Li3Ni3TeO8 (R-3m)

The starting structure is Materials Project mp-1177536.

VASP relaxed the atoms and the lattice in PBE+U, with PBE PAW potentials (Li_sv, O, Ni_pv, Te), a 520 eV cutoff, Gaussian smearing of 0.05 eV, U = 6.2 eV on Ni d and 5×5×5 k-points along the computed cell's own vectors. r2SCAN was run once at that geometry, with no U, from the same starting spins. The spins are collinear and spin–orbit coupling is left out, so no moment has an orbital part. An atom's moment is the part within a sphere round it, so the atoms' moments needn't add up to the cell's. In a test, such moments on V to Ni lay typically 0.2 to 0.4 μB from measured ordered moments. In a test, a search of spin orders like the one below ended with antiparallel spins for three in four known antiferromagnets, and with parallel ones for seven in eight ferromagnets.

Computing times, on virtual CPUs of a shared server
Method | k-points | Work | Runs | Total CPU time
PBE+U (VASP) | 5×5×5 | 1 cell of 15 atoms, relaxed | 8 | 2.2 h
r2SCAN (VASP) | 5×5×5 | 1 cell of 15 atoms, fixed geometry | 1 | 16 min
A total includes any relaxation, mostly from another method's geometry, and further runs for band edges, spin states, other properties or references, whose cells and meshes can differ.

In a metal, r2SCAN tends to overstate moments. The PBE+U formation energy is against the pure elements, each relaxed by the same method but with no U on Ni. It includes the fitted corrections of Wang et al. (2021) that the Materials Project uses: −0.687 eV for each O and −2.541 eV for each Ni. In a test on known compounds, such values lay typically 0.05 eV per atom from measured enthalpies, and over 0.18 in one case of ten. It doesn't show whether the crystal is stable against other compounds.

The crystal is trigonal (R-3m). Its 15-atom cell in JSON:
{"lattice_angstrom": [[3.0033, 1.7339, 4.9182], [-3.0033, 1.7339, 4.9182], [0.0, -3.4679, 4.9182]], "species": ["Li", "Li", "Li", "O", "O", "O", "O", "O", "O", "O", "O", "Ni", "Ni", "Ni", "Te"], "fractional": [[0.0, 0.0, 0.5], [0.0, 0.5, 0.0], [0.5, 0.0, 0.0], [0.737, 0.737, 0.737], [0.2296, 0.2296, 0.7673], [0.2296, 0.7673, 0.2296], [0.263, 0.263, 0.263], [0.7673, 0.2296, 0.2296], [0.7704, 0.7704, 0.2327], [0.7704, 0.2327, 0.7704], [0.2327, 0.7704, 0.7704], [0.5, 0.5, 0.0], [0.5, 0.0, 0.5], [0.0, 0.5, 0.5], [0.0, 0.0, 0.0]]}

Spin moments in μB, in the same order of atoms:
PBE+U: 0.00 0.00 0.00 −0.12 0.03 0.03 −0.12 0.03 0.03 0.03 0.03 1.68 1.68 1.68 0.00
r2SCAN: 0.00 0.00 0.00 0.00 0.09 0.09 0.00 0.09 0.09 0.09 0.09 1.46 1.46 1.46 −0.01

Property | Method and value
Net spin moment of the 15-atom cell | PBE+U gives 5.00 μB, r2SCAN gives 5.00 μB
Formation energy | PBE+U gives −1.657 eV/atom
Volume | PBE+U gives 10.24 Å³ per atom

In PBE+U the state given has parallel spins, and no gap or one of under 0.1 eV. Its spins started with sizes of 1 μB on Ni. The crystal was first relaxed from a start with parallel spins, and one other pattern of signs was then tried at that geometry. The first state is the one given. The other had antiparallel spins that don't cancel, with a net moment of 1.53 μB for this cell, and lay 11 meV per atom of Ni above it. An order that wasn't tried may lie lower. The relaxation kept the symmetry of the atoms and their starting spins. Any distortions of under 0.02 Å were then averaged out.